Relaxed structures from a DFT study of Zn on Ti's site in SrTiO3 (Pm-3m)

They can include metastable forms and reference structures, such as a clean host or a free molecule. Learned potentials proposed many of the starting structures, and made any amorphous part.

A periodic cell (O36Sr12Ti11Zn, charge -2), relaxed in r2SCAN:
60
Lattice="3.9067 7.8133 3.9067 3.9067 3.9067 -7.8133 -3.9067 7.8133 -3.9067" pbc="T T T"
Sr 0.022 11.742 -11.696
Sr 3.93 7.79 -7.786
O 1.964 9.741 -7.808
Sr 0.021 11.738 -7.837
O 1.94 13.665 -7.732
O -0.015 5.879 -5.856
Ti 1.978 5.863 -5.852
O 3.823 5.861 -5.863
O 1.935 7.823 -5.853
O 5.865 7.902 -5.851
Ti 5.861 9.749 -5.857
O 0.011 9.775 -5.892
Ti 1.954 9.765 -5.862
O 3.9 9.797 -5.868
Ti 1.944 13.667 -5.887
O 3.906 13.667 -5.853
Ti 5.858 13.672 -5.86
O 5.852 15.605 -5.861
O 3.898 17.557 -5.858
Ti -1.948 9.769 -5.834
O 1.941 11.71 -5.836
O 1.947 15.627 -5.836
O -1.942 9.776 -3.989
O 1.929 5.874 -3.896
Sr -0.027 7.831 -3.886
Sr 3.931 7.791 -3.929
O 1.979 9.752 -3.918
O 5.862 9.799 -3.898
Sr -0.024 11.698 -3.882
Sr 3.908 11.721 -3.905
O 1.959 13.661 -3.893
O 5.838 13.676 -3.908
Sr 3.904 15.623 -3.907
O 1.967 3.916 -1.979
Ti -1.957 5.876 -1.957
O -1.956 7.725 -1.965
O 1.969 7.803 -1.963
O 3.921 9.747 -1.956
Zn -1.955 9.765 -1.954
O 0.082 9.768 -1.956
Ti 1.927 9.76 -1.96
O 1.984 11.719 -1.968
O 0.008 13.699 -1.956
Ti 1.963 13.671 -1.965
O 1.96 15.627 -1.977
O 0.006 5.827 -1.948
Ti 1.95 5.858 -1.95
O 3.895 5.853 -1.92
Ti 5.847 9.765 -1.943
O 5.829 11.721 -1.94
O 1.941 5.886 -0.006
Sr -0.025 7.834 -0.024
Sr 3.906 7.815 0.001
O 1.972 9.764 0
O 5.857 9.78 -0.015
Sr -0.026 11.694 -0.026
Sr 3.902 11.715 -0.003
O 1.95 13.642 -0.009
O 3.906 9.774 1.945
O 1.961 7.834 1.955

A periodic cell (O36Sr12Ti11Zn), relaxed in r2SCAN:
60
Lattice="3.9067 7.8133 3.9067 3.9067 3.9067 -7.8133 -3.9067 7.8133 -3.9067" pbc="T T T"
Ti 1.901 9.661 -9.779
O 1.304 11.946 -9.767
O 1.975 9.849 -7.857
O 2.063 5.874 -7.785
O -1.92 9.811 -7.832
Sr 3.916 11.747 -7.795
Sr 3.88 15.603 -7.81
Sr -0.043 11.686 -7.688
O 2.046 13.712 -7.713
Ti 1.86 5.815 -5.861
O 2.225 7.774 -5.884
O 5.695 7.909 -5.858
O 0.051 9.68 -5.91
Ti 5.809 9.735 -5.863
Ti 1.98 9.759 -5.875
O 3.911 9.923 -5.885
Ti 1.942 13.677 -5.894
O 3.887 17.42 -5.887
O 4.123 5.259 -5.849
O 0.048 5.97 -5.835
Ti -1.972 9.763 -5.821
O 1.928 11.709 -5.82
O -0.007 13.626 -5.804
O 3.953 13.709 -5.769
O 1.903 15.608 -5.787
O -1.853 9.834 -3.999
O 2.043 5.892 -3.938
O -1.966 5.961 -3.887
Sr 3.928 7.825 -3.863
Sr 0.007 7.867 -3.928
O 2.002 9.754 -3.922
O 5.86 9.784 -3.912
Sr 0.009 11.73 -3.942
Sr 3.873 11.7 -3.92
O 1.994 13.634 -3.854
Sr 3.843 15.62 -3.914
O 0.016 1.956 -1.966
O -1.851 3.947 -1.96
O 1.883 3.952 -1.999
Ti 1.941 5.909 -1.951
O -0.055 6.111 -1.999
O 2.057 7.818 -1.953
O 0.127 9.693 -1.958
Ti 1.968 9.775 -1.958
Zn -1.777 9.923 -1.956
O 5.743 11.709 -1.965
O -0.004 13.615 -1.972
Ti 1.892 13.68 -1.975
O 1.919 15.624 -2
O 3.929 9.725 -1.943
Ti 5.846 9.763 -1.932
O 2.045 11.737 -1.9
Sr 0.047 3.891 -0.028
O 1.917 5.888 -0.02
Sr 3.908 7.818 -0.027
O 1.971 9.785 0.03
Sr 3.916 11.678 0.001
O 1.996 7.843 1.945
Ti 1.959 9.709 1.953
Sr 3.852 7.76 3.811

A periodic cell (O36Sr12Ti11Zn, charge +2), relaxed in r2SCAN:
60
Lattice="3.9067 7.8133 3.9067 3.9067 3.9067 -7.8133 -3.9067 7.8133 -3.9067" pbc="T T T"
O 1.284 11.953 -9.766
O 2.064 5.863 -7.779
O 1.982 9.846 -7.85
Sr 3.921 11.737 -7.783
Sr 3.893 15.603 -7.816
O 1.99 13.716 -7.725
Sr -0.048 11.665 -7.634
O 1.962 3.915 -5.851
O 4.173 5.182 -5.857
Ti 1.831 5.859 -5.864
O 2.182 7.767 -5.879
O 5.735 7.885 -5.912
O 0.043 9.699 -5.894
Ti 5.805 9.736 -5.863
Ti 1.974 9.769 -5.87
O 3.906 9.88 -5.858
Ti 1.954 13.671 -5.896
O 3.915 17.503 -5.87
O 0.038 5.904 -5.834
Ti -1.977 9.748 -5.812
O 1.94 11.718 -5.82
O 0.001 13.654 -5.793
O 3.944 13.718 -5.794
O 1.938 15.642 -5.802
O -1.901 9.77 -3.982
O 1.974 1.995 -3.924
O 2.058 5.892 -3.935
O -1.967 5.954 -3.888
Sr 3.934 7.839 -3.874
Sr 0.006 7.858 -3.937
O 1.974 9.757 -3.917
O 5.874 9.768 -3.918
Sr -0.01 11.729 -3.926
Sr 3.874 11.708 -3.927
O 1.99 13.651 -3.86
Sr 3.853 15.621 -3.907
O -1.868 3.943 -1.962
O 1.902 3.95 -1.972
Ti -1.957 5.743 -1.967
Ti 1.96 5.903 -1.953
O -0.04 6.106 -2.003
Ti 1.954 9.776 -1.956
O 3.936 9.837 -1.963
O -0.011 13.646 -1.984
Ti 1.877 13.668 -1.977
O 1.944 15.617 -2.003
O 2.095 7.841 -1.948
O 0.082 9.644 -1.939
Ti 5.868 9.764 -1.937
Zn -1.789 9.916 -1.947
O 1.97 11.729 -1.913
Sr 0.034 3.911 -0.034
O 1.903 5.899 -0.023
Sr 3.91 7.819 -0.009
O 1.968 9.789 0.022
Sr 3.909 11.681 0.009
O 1.963 7.838 1.942
Ti 1.958 9.708 1.949
O 3.914 9.763 1.933
Sr 3.85 7.747 3.748

A periodic cell (O36Sr12Ti11Zn, charge -1, atomic moments summing to 0.9 μB), relaxed in r2SCAN:
60
Lattice="3.9067 7.8133 3.9067 3.9067 3.9067 -7.8133 -3.9067 7.8133 -3.9067" pbc="T T T"
Sr 0.016 11.73 -11.703
O 2.088 5.881 -7.811
Sr 0.007 7.821 -7.827
Sr 3.919 7.801 -7.789
O 1.825 9.718 -7.799
O -1.805 9.776 -7.817
Sr 0.028 11.718 -7.823
O 2.101 13.712 -7.765
O 3.901 9.944 -5.993
O 3.899 17.688 -5.985
Ti 1.98 5.874 -5.854
O 5.711 7.903 -5.891
Ti 1.959 9.773 -5.86
O 1.803 11.718 -5.863
Ti 1.961 13.667 -5.882
O 5.72 15.604 -5.887
O 2.09 7.818 -5.833
Ti -1.947 9.784 -5.839
O 2.073 15.625 -5.838
O 3.851 5.711 -5.708
O 0.012 9.64 -5.727
O 3.904 13.538 -5.72
O -2.095 9.725 -3.957
Sr 0.001 3.916 -3.912
O -1.82 5.857 -3.917
O 1.798 5.853 -3.9
Sr -0.021 7.834 -3.882
Sr 3.937 7.802 -3.926
O 2.116 9.775 -3.913
O 5.736 9.777 -3.898
Sr -0.015 11.734 -3.9
Sr 3.917 11.716 -3.9
O 1.814 13.666 -3.904
O 0.007 2.091 -2.096
O 3.9 5.985 -2.086
O 0.063 9.92 -2.111
O 3.904 13.803 -2.086
Ti 1.958 5.865 -1.954
O 1.822 7.809 -1.979
Zn -1.948 9.769 -1.955
Ti 1.937 9.762 -1.958
O 5.724 11.719 -1.957
Ti 1.962 13.679 -1.958
O 1.839 15.629 -1.981
O 2.109 3.909 -1.948
Ti -1.941 5.883 -1.949
O -1.799 7.727 -1.921
Ti 5.858 9.771 -1.948
O 2.1 11.723 -1.95
O 0.013 5.686 -1.821
O 3.917 9.643 -1.82
O 0.015 13.566 -1.831
O 2.089 5.907 -0.012
Sr -0.003 7.83 -0.025
Sr 3.909 7.814 0.007
O 1.823 9.751 -0.004
Sr -0.009 11.714 -0.017
Ti 1.949 5.84 1.949
O 2.101 7.839 1.976
Ti 1.961 9.768 1.954

A periodic cell (O36Sr12Ti11Zn, charge +1, atomic moments summing to 0.9 μB), relaxed in r2SCAN:
60
Lattice="3.9067 7.8133 3.9067 3.9067 3.9067 -7.8133 -3.9067 7.8133 -3.9067" pbc="T T T"
O 1.301 11.959 -9.757
O 1.982 9.845 -7.857
O 2.077 5.874 -7.781
O -1.923 9.806 -7.832
Sr 3.923 11.745 -7.784
Sr 3.883 15.598 -7.809
O 2.009 13.701 -7.724
Sr -0.065 11.663 -7.635
O 1.949 3.922 -5.87
Ti 1.832 5.858 -5.864
O 2.202 7.774 -5.884
O 5.687 7.886 -5.874
O 0.048 9.682 -5.895
Ti 5.8 9.736 -5.868
Ti 1.971 9.771 -5.871
O 3.908 9.909 -5.87
Ti 1.942 13.671 -5.894
O 3.916 17.504 -5.88
O 4.183 5.177 -5.848
O 0.039 5.94 -5.84
Ti -1.984 9.75 -5.814
O 1.926 11.709 -5.826
O 0 13.652 -5.803
O 3.952 13.7 -5.78
O 1.939 15.631 -5.81
O -1.895 9.79 -3.981
O 2.058 5.893 -3.941
O -1.961 5.966 -3.885
Sr 3.921 7.846 -3.861
Sr 0.008 7.865 -3.933
O 1.99 9.755 -3.915
O 5.866 9.774 -3.918
Sr 0 11.727 -3.938
Sr 3.863 11.708 -3.918
O 1.984 13.638 -3.86
Sr 3.83 15.626 -3.913
O -1.865 3.938 -1.967
O 1.903 3.949 -1.975
Ti -1.972 5.733 -1.972
Ti 1.949 5.902 -1.953
O -0.043 6.098 -1.997
O 0.095 9.687 -1.952
Ti 1.961 9.771 -1.957
Zn -1.778 9.931 -1.952
O -0.013 13.612 -1.969
Ti 1.878 13.669 -1.982
O 1.922 15.617 -2
O 2.076 7.832 -1.949
O 3.939 9.806 -1.949
Ti 5.862 9.767 -1.933
O 2.001 11.735 -1.896
Sr 0.036 3.911 -0.038
O 1.915 5.892 -0.021
Sr 3.915 7.817 -0.021
O 1.966 9.777 0.027
Sr 3.922 11.675 -0.006
O 1.989 7.836 1.944
O 3.92 9.771 1.93
Ti 1.952 9.706 1.951
Sr 3.844 7.742 3.758

A periodic cell (O36Sr12Ti11Zn, charge -2), relaxed in r2SCAN:
60
Lattice="3.9067 7.8133 3.9067 3.9067 3.9067 -7.8133 -3.9067 7.8133 -3.9067" pbc="T T T"
O -0.016 9.931 -9.759
Zn 1.937 13.669 -9.775
Sr 0.016 11.721 -7.851
Sr 3.863 11.741 -7.851
Sr 3.904 3.919 -7.8
Sr 3.919 7.793 -7.787
O 1.96 9.893 -7.816
O 1.91 13.513 -7.742
O 2.112 7.829 -5.985
O 2.119 15.631 -5.995
O 3.808 5.671 -5.886
Ti 1.967 5.845 -5.857
O 0 9.592 -5.905
Ti 5.844 9.746 -5.852
Ti 1.945 9.764 -5.875
O 3.888 9.994 -5.871
O 3.895 13.489 -5.882
Ti 1.931 13.658 -5.903
Ti 5.843 13.672 -5.864
O -0.032 6.069 -5.842
Ti -1.965 9.779 -5.834
O 5.662 7.913 -5.715
O 1.748 11.717 -5.696
O 5.668 15.602 -5.745
O -1.932 9.933 -3.999
O 1.933 6.013 -3.905
Sr -0.019 7.842 -3.908
Sr 3.9 7.784 -3.911
O 1.955 9.62 -3.927
O 5.872 9.945 -3.909
Sr -0.044 11.716 -3.879
Sr 3.908 11.721 -3.924
O 5.808 13.55 -3.913
O 1.965 13.811 -3.898
Sr 3.887 15.625 -3.919
O 1.924 17.45 -3.932
O 2.138 3.918 -2.128
O -1.777 7.717 -2.114
O 2.15 11.722 -2.101
O -0.001 5.634 -1.959
Ti -1.965 5.88 -1.975
Ti 1.933 5.859 -1.954
O 3.916 9.569 -1.985
Ti 1.914 9.776 -1.965
O 0.079 9.962 -1.951
O -0.005 13.516 -1.979
Ti 1.957 13.677 -1.975
O -0.01 2.143 -1.949
O 3.885 6.039 -1.92
Ti 5.831 9.757 -1.949
O 1.77 7.804 -1.84
O 5.641 11.724 -1.82
O 1.77 15.632 -1.834
O 1.924 5.739 -0.015
Sr 3.904 7.814 -0.005
O 1.982 9.895 -0.01
Sr -0.03 11.702 -0.032
Sr 3.883 11.718 0.001
O 1.918 13.499 -0.014
O 2.126 7.841 1.82

A periodic cell (O78Sr26Ti25Zn, charge -2), relaxed in r2SCAN:
130
Lattice="11.72 3.9067 0 0 11.72 -3.9067 3.9067 0 11.72" pbc="T T T"
O 2.107 11.636 -2.053
O 3.922 9.586 -1.964
Ti 1.949 9.808 -1.958
Ti 5.85 9.769 -1.951
Ti 9.768 9.768 -1.953
O 9.915 11.714 -2.026
O 7.844 13.514 -1.972
Ti 9.747 13.679 -1.956
O 1.808 7.788 -1.881
O 7.819 9.899 -1.942
O 5.74 11.705 -1.884
O 11.722 13.8 -1.943
O 1.979 2.047 -0.084
Sr 0.025 0.034 0.021
Sr 3.889 3.894 0.021
Sr 7.821 3.908 -0.005
O 1.941 5.79 -0.009
O 9.721 5.787 -0.001
O 5.862 5.942 -0.005
Sr 3.905 7.809 0.001
Sr 7.817 7.812 0.004
Sr 11.749 7.791 0.02
O 5.852 9.685 -0.006
O 1.97 9.847 0.007
O 9.779 9.861 0.004
Sr 7.812 11.73 -0.005
Sr 11.725 11.733 -0.004
Sr 3.882 11.75 -0.023
O 9.77 13.602 0.003
O 6.03 3.918 1.87
O 3.909 5.743 1.941
O 11.634 5.723 1.942
Ti 9.803 5.855 1.942
O 2.103 7.848 1.878
O 9.889 7.839 1.881
O 7.812 9.647 1.94
Ti 9.781 9.773 1.948
O 6.007 11.729 1.862
O 11.726 13.549 1.944
Zn 1.953 1.957 1.953
Ti 5.826 1.966 1.962
O 3.996 2.101 1.963
O 9.6 3.905 2.034
Ti 1.961 5.828 1.956
Ti 5.883 5.862 1.954
O 7.786 6.029 1.97
O 5.717 7.83 2.022
Ti 1.961 9.753 1.951
Ti 5.861 9.774 1.951
O 3.913 9.938 1.959
O 11.709 9.957 1.962
O 9.614 11.741 2.033
Ti 9.77 13.677 1.951
O 1.803 4 2.051
O 5.909 2.034 3.905
Sr 3.884 3.882 3.883
Sr 7.81 3.914 3.909
Sr 11.741 3.928 3.883
O 5.833 5.778 3.902
O 9.75 5.947 3.918
Sr 3.911 7.809 3.898
Sr 7.826 7.821 3.895
Sr 11.739 7.786 3.89
O 9.759 9.703 3.906
O 5.873 9.852 3.896
O 13.681 9.893 3.923
Sr 3.907 11.732 3.907
Sr 7.806 11.728 3.91
Sr 11.728 11.728 3.906
O 13.675 13.589 3.919
O 9.801 13.762 3.903
O 1.931 1.868 3.989
O 9.913 3.918 5.781
Ti 13.673 5.848 5.823
O 6.005 7.813 5.75
O 13.809 7.833 5.8
O 3.915 9.626 5.845
O 9.909 11.723 5.784
O 3.916 1.825 5.862
Ti 5.862 1.956 5.877
O 7.826 2.119 5.876
O 5.719 3.915 5.919
O 7.806 5.721 5.854
Ti 5.858 5.865 5.859
Ti 9.77 5.862 5.854
O 3.902 6.011 5.874
O 11.705 6.01 5.898
O 9.629 7.82 5.932
O 11.719 9.634 5.852
Ti 5.861 9.776 5.862
Ti 9.768 9.77 5.858
Ti 13.675 9.766 5.856
O 7.819 9.909 5.866
O 5.728 11.71 5.916
Ti 9.767 13.679 5.864
Ti 13.678 13.677 5.859
O 11.732 13.822 5.863
O 13.536 3.912 5.979
O 13.532 11.731 5.969
O 5.861 1.869 7.784
Sr 3.911 3.904 7.81
Sr 7.816 3.909 7.816
Sr 11.721 3.913 7.81
O 9.736 5.782 7.815
O 5.864 5.952 7.799
O 13.678 5.958 7.84
Sr 3.907 7.826 7.82
Sr 7.809 7.814 7.811
Sr 11.731 7.814 7.808
O 5.857 9.652 7.794
O 13.665 9.69 7.822
O 9.779 9.84 7.811
Sr 11.709 11.721 7.823
Sr 7.798 11.757 7.827
O 9.788 13.596 7.799
O 13.704 13.765 7.815
O 6.003 3.911 9.648
O 7.833 1.813 9.727
O 13.819 3.909 9.703
O 11.712 5.705 9.747
Ti 13.674 5.865 9.748
O 9.925 7.803 9.687
Ti 5.864 1.975 9.802
O 3.902 2.092 9.762
O 9.625 3.906 9.844
O 3.904 5.698 9.759
Ti 5.855 5.882 9.767
Ti 9.766 5.863 9.767
O 7.812 5.995 9.774
O 13.53 7.815 9.859

A periodic cell (O78Sr26Ti25Zn), relaxed in r2SCAN:
130
Lattice="11.72 3.9067 0 0 11.72 -3.9067 3.9067 0 11.72" pbc="T T T"
O 0.006 5.95 -1.965
O 2.077 7.864 -1.967
Ti 1.888 9.664 -1.957
Ti 5.823 9.8 -1.953
Ti 9.743 9.76 -1.954
O 3.822 10.056 -1.957
O 5.982 11.708 -1.958
O 11.684 13.504 -1.953
O 7.827 13.656 -1.957
O 5.69 7.836 -1.942
O 7.789 9.651 -1.947
O 9.664 11.684 -1.923
Ti 9.73 13.652 -1.949
O 2.021 2.018 -0.1
Sr 3.911 3.889 -0.012
Sr 7.785 3.881 -0.017
O 9.827 5.838 0.037
O 1.938 5.903 -0.021
O 5.861 5.858 0.012
Sr 3.898 7.806 0.013
Sr 7.783 7.817 -0.025
Sr 11.728 7.784 -0.031
O 9.777 9.73 0.018
O 5.838 9.769 -0.004
O 1.933 9.886 -0.032
Sr 7.806 11.712 0.006
Sr 11.671 11.697 0.011
Sr 3.911 11.754 0.033
O 9.771 13.664 0.013
O 1.258 0.262 1.948
O 4.019 1.871 1.95
Ti 9.665 5.8 1.947
O 5.774 7.803 1.94
O 2.052 7.861 1.897
O 7.836 9.601 1.944
O 3.915 9.851 1.947
Ti 5.865 1.946 1.975
Zn 2.113 2.128 1.956
O 5.927 3.922 1.961
O 9.661 3.872 1.972
O 1.793 4.03 1.95
O 11.917 5.299 1.951
O 3.901 5.79 1.954
Ti 1.902 5.861 1.953
Ti 5.781 5.855 1.959
O 7.848 5.968 1.963
O 10.063 7.738 1.972
Ti 9.776 9.725 1.957
Ti 1.945 9.76 1.954
Ti 5.851 9.753 1.955
O 11.71 9.949 1.972
O 5.955 11.704 1.953
O 9.66 11.697 1.961
Ti 9.745 13.64 1.97
O 11.718 13.609 1.951
O 5.884 1.955 3.918
Sr 3.907 3.895 3.939
Sr 7.787 3.872 3.933
O 9.831 5.839 3.901
O 5.862 5.886 3.903
Sr 3.888 7.823 3.915
Sr 7.793 7.813 3.934
Sr 11.742 7.799 3.949
O 5.873 9.747 3.901
O 9.752 9.737 3.909
O 13.675 9.825 3.915
Sr 3.893 11.719 3.9
Sr 7.81 11.714 3.914
Sr 11.704 11.725 3.92
O 13.671 13.648 3.901
O 9.793 13.656 3.902
O 2.006 2.011 4.004
Sr 11.661 3.86 4.014
O 5.829 3.922 5.849
Ti 13.669 5.847 5.82
O 7.814 5.851 5.834
O 3.903 9.782 5.832
O 5.885 11.723 5.805
O 11.722 13.65 5.847
O 3.924 1.91 5.918
Ti 5.863 1.946 5.899
O 7.823 2.013 5.866
O 9.788 3.905 5.891
O 13.628 3.916 5.921
O 3.907 5.88 5.859
Ti 5.854 5.853 5.87
Ti 9.773 5.851 5.862
O 11.712 5.893 5.901
O 5.858 7.833 5.888
O 9.745 7.809 5.859
O 13.701 7.839 5.903
Ti 5.851 9.764 5.859
O 7.803 9.763 5.874
Ti 9.755 9.76 5.863
O 11.711 9.757 5.863
Ti 13.668 9.758 5.86
O 9.749 11.713 5.86
O 13.672 11.723 5.888
Ti 9.755 13.677 5.864
Ti 13.645 13.657 5.852
Sr 15.553 15.585 7.706
O 5.893 1.973 7.787
Sr 3.891 3.884 7.806
Sr 7.818 3.892 7.813
Sr 11.714 3.907 7.819
O 5.873 5.903 7.808
O 9.748 5.88 7.826
Sr 3.862 7.789 7.797
Sr 7.821 7.798 7.789
Sr 11.714 7.812 7.807
O 9.74 9.76 7.819
O 13.663 9.776 7.828
O 5.827 9.877 7.831
Sr 11.709 11.718 7.818
Sr 7.816 11.755 7.789
O 13.676 13.666 7.811
O 13.648 5.887 7.857
O 3.906 1.911 9.738
O 7.834 1.995 9.716
O 5.796 3.931 9.71
Ti 13.669 5.867 9.733
Ti 5.852 1.92 9.802
O 9.81 3.917 9.757
O 13.614 3.907 9.763
Ti 5.848 5.792 9.768
O 7.797 5.786 9.788
Ti 9.745 5.872 9.767
O 11.701 5.952 9.806
O 13.745 7.813 9.795
O 9.792 1.966 11.702

A periodic cell (O78Sr26Ti25Zn, charge -2), relaxed in r2SCAN:
130
Lattice="11.72 3.9067 0 0 11.72 -3.9067 3.9067 0 11.72" pbc="T T T"
O 1.955 7.789 -1.967
O 3.917 9.734 -1.956
Ti 1.946 9.797 -1.954
Ti 5.855 9.765 -1.954
O 1.953 11.635 -1.963
O 5.886 11.702 -1.957
O 11.714 13.641 -1.954
O 7.836 13.657 -1.955
Ti 9.752 13.674 -1.952
O 7.816 9.744 -1.95
Ti 9.767 9.762 -1.949
O 9.761 11.709 -1.944
O 1.961 1.953 -0.084
Sr 0.025 0.03 0.028
Sr 3.878 3.879 0.03
Sr 7.816 3.908 0.006
O 1.948 5.878 -0.007
O 5.848 5.856 -0.004
O 9.734 5.86 -0.005
Sr 3.901 7.81 0.002
Sr 7.817 7.805 0.002
Sr 11.749 7.784 0.026
O 1.958 9.746 0.007
O 5.861 9.763 -0.005
O 9.766 9.769 0.005
Sr 3.878 11.748 -0.026
Sr 7.81 11.727 -0.001
Sr 11.726 11.722 -0.001
O 9.779 13.675 0.004
O 5.882 3.913 1.948
Ti 9.796 5.86 1.947
O 5.865 7.823 1.944
Ti 5.859 9.77 1.949
O 5.86 11.722 1.94
Zn 1.95 1.949 1.954
O 3.99 1.946 1.955
Ti 5.828 1.951 1.96
O 9.744 3.899 1.959
O 1.953 3.989 1.963
Ti 1.96 5.827 1.955
O 3.912 5.89 1.954
Ti 5.874 5.857 1.953
O 7.79 5.875 1.956
O 11.635 5.865 1.952
O 1.952 7.836 1.968
O 9.74 7.83 1.957
Ti 1.955 9.752 1.952
O 3.91 9.779 1.951
O 7.811 9.788 1.951
Ti 9.771 9.767 1.954
O 11.709 9.798 1.956
O 9.76 11.729 1.955
Ti 9.771 13.677 1.952
O 11.723 13.685 1.952
O 13.672 15.621 1.986
O 5.891 1.952 3.912
Sr 3.881 3.875 3.879
Sr 7.81 3.905 3.901
Sr 11.746 3.932 3.877
O 5.848 5.859 3.904
O 9.737 5.863 3.918
Sr 3.906 7.809 3.899
Sr 7.814 7.811 3.901
Sr 11.747 7.784 3.879
O 5.861 9.76 3.896
O 9.765 9.77 3.908
O 13.671 9.794 3.924
Sr 3.905 11.726 3.904
Sr 7.811 11.726 3.908
Sr 11.727 11.718 3.904
O 9.788 13.675 3.904
O 13.681 13.666 3.917
O 1.943 1.952 3.991
O 5.857 3.91 5.847
Ti 13.672 5.852 5.829
O 5.858 7.81 5.836
O 5.862 11.708 5.829
O 3.913 1.959 5.879
Ti 5.859 1.954 5.874
O 7.823 1.962 5.866
O 9.764 3.911 5.861
O 3.902 5.861 5.864
Ti 5.855 5.859 5.857
O 7.803 5.861 5.866
Ti 9.765 5.86 5.857
O 11.702 5.863 5.888
O 9.762 7.815 5.862
O 13.671 7.824 5.891
O 3.911 9.765 5.856
Ti 5.861 9.77 5.859
O 7.815 9.765 5.857
Ti 9.767 9.766 5.86
O 11.718 9.767 5.863
Ti 13.673 9.762 5.861
O 9.771 11.718 5.859
O 13.675 11.722 5.884
Ti 9.768 13.672 5.863
O 11.73 13.672 5.854
Ti 13.678 13.674 5.863
O 5.873 1.95 7.79
Sr 3.908 3.899 7.816
Sr 7.805 3.905 7.817
Sr 11.728 3.908 7.81
O 5.853 5.867 7.803
O 9.744 5.858 7.817
O 13.66 5.861 7.837
Sr 3.908 7.817 7.821
Sr 7.806 7.814 7.816
Sr 11.722 7.806 7.812
O 5.863 9.738 7.796
O 9.768 9.762 7.812
O 13.671 9.773 7.824
Sr 7.785 11.748 7.841
Sr 11.719 11.722 7.82
O 9.796 13.67 7.802
O 13.685 13.673 7.817
O 3.9 1.947 9.747
O 7.83 1.949 9.739
O 5.861 3.911 9.733
Ti 5.861 1.96 9.798
O 9.769 3.901 9.765
O 13.676 3.902 9.78
O 7.811 5.847 9.768
Ti 5.858 5.873 9.769
Ti 9.762 5.855 9.769
O 11.71 5.85 9.76
Ti 13.674 5.858 9.753
O 9.773 7.803 9.765
O 13.674 7.81 9.78
O 15.623 9.753 9.769

A periodic cell (O36Sr12Ti11Zn), relaxed in HSE06:
60
Lattice="3.9067 7.8133 3.9067 3.9067 3.9067 -7.8133 -3.9067 7.8133 -3.9067" pbc="T T T"
Ti 1.9 9.637 -9.781
O 1.317 11.979 -9.76
O 1.979 9.84 -7.859
O 2.064 5.867 -7.777
Sr 3.909 11.74 -7.802
Sr 3.881 15.607 -7.805
Sr -0.052 11.679 -7.708
O 2.056 13.724 -7.691
Ti 1.836 5.819 -5.862
O 2.202 7.776 -5.883
O 5.72 7.927 -5.87
O 0.063 9.687 -5.912
Ti 5.8 9.734 -5.859
Ti 1.969 9.766 -5.875
O 3.916 9.913 -5.89
Ti 5.86 13.598 -5.858
Ti 1.941 13.68 -5.902
O 3.891 17.444 -5.882
O 4.172 5.243 -5.847
O 0.052 5.958 -5.838
Ti -1.982 9.757 -5.816
O 1.933 11.709 -5.825
O -0.001 13.642 -5.817
O 3.963 13.699 -5.763
O 1.918 15.612 -5.788
O -1.85 9.838 -4.023
Sr 0.005 11.731 -3.956
O 1.981 1.989 -3.936
O -1.967 5.946 -3.879
O 2.036 5.888 -3.943
Sr 3.913 7.824 -3.866
Sr 0.003 7.856 -3.927
O 2.004 9.759 -3.924
O 5.856 9.78 -3.917
Sr 3.869 11.697 -3.916
Sr 3.839 15.623 -3.908
O 1.981 13.638 -3.841
O 0.022 1.966 -1.964
O -1.87 3.947 -1.956
O 1.897 3.957 -1.999
O -0.05 6.083 -1.994
O 2.048 7.816 -1.964
O 0.139 9.713 -1.958
Ti 1.961 9.77 -1.958
Zn -1.767 9.937 -1.96
O 5.758 11.711 -1.961
O 0.002 13.627 -1.967
Ti 1.871 13.675 -1.979
O 1.928 15.622 -1.987
Ti 1.942 5.902 -1.95
O 3.932 9.73 -1.945
Ti 5.837 9.76 -1.927
O 2.036 11.734 -1.903
Sr 0.031 3.894 -0.026
O 1.924 5.896 -0.026
Sr 3.904 7.818 -0.027
O 1.974 9.778 0.035
Sr 3.914 11.677 0.003
O 1.999 7.851 1.95
Sr 3.848 7.756 3.836

A periodic cell (O36Sr12Ti11Zn, charge -2), relaxed in HSE06:
60
Lattice="3.9067 7.8133 3.9067 3.9067 3.9067 -7.8133 -3.9067 7.8133 -3.9067" pbc="T T T"
O -0.016 9.912 -9.76
Zn 1.941 13.673 -9.775
Sr 3.903 3.912 -7.81
Sr 3.907 7.799 -7.801
O 1.96 9.878 -7.812
Sr 0.005 11.718 -7.843
Sr 3.879 11.735 -7.838
O 1.917 13.528 -7.731
O 2.093 7.83 -5.978
O 2.097 15.631 -5.982
O 3.799 5.688 -5.879
Ti 1.978 5.844 -5.859
O 0 9.612 -5.905
Ti 1.944 9.762 -5.872
O 3.886 9.97 -5.872
O 3.896 13.51 -5.874
Ti 1.934 13.656 -5.911
Ti 5.844 13.673 -5.866
O -0.034 6.044 -5.845
Ti 5.845 9.738 -5.849
Ti -1.966 9.779 -5.824
O 5.69 15.6 -5.754
O 5.678 7.92 -5.73
O 1.768 11.715 -5.712
O -1.939 9.92 -4.006
O 1.926 6 -3.905
Sr -0.016 7.836 -3.917
Sr 3.894 7.79 -3.91
O 1.957 9.631 -3.925
O 5.869 9.928 -3.909
Sr -0.031 11.721 -3.892
Sr 3.903 11.72 -3.923
O 5.814 13.56 -3.914
O 1.957 13.798 -3.894
Sr 3.891 15.623 -3.922
O 1.929 17.463 -3.935
O 2.117 3.919 -2.115
O -1.792 7.709 -2.098
O 2.132 11.723 -2.089
O -0.01 2.122 -1.954
O 0 5.661 -1.958
Ti -1.968 5.889 -1.979
Ti 1.934 5.859 -1.955
O 3.919 9.589 -1.984
Ti 1.903 9.777 -1.965
O 0.085 9.944 -1.952
O -0.006 13.533 -1.976
Ti 1.963 13.678 -1.981
O 3.886 6.02 -1.923
O 1.79 7.803 -1.851
Ti 5.825 9.755 -1.941
O 5.658 11.724 -1.834
O 1.789 15.631 -1.848
O 1.925 5.753 -0.018
Sr 3.896 7.817 0.001
O 1.978 9.884 -0.01
Sr -0.02 11.713 -0.019
Sr 3.882 11.718 0.002
O 1.923 13.516 -0.014
O 2.103 7.844 1.833
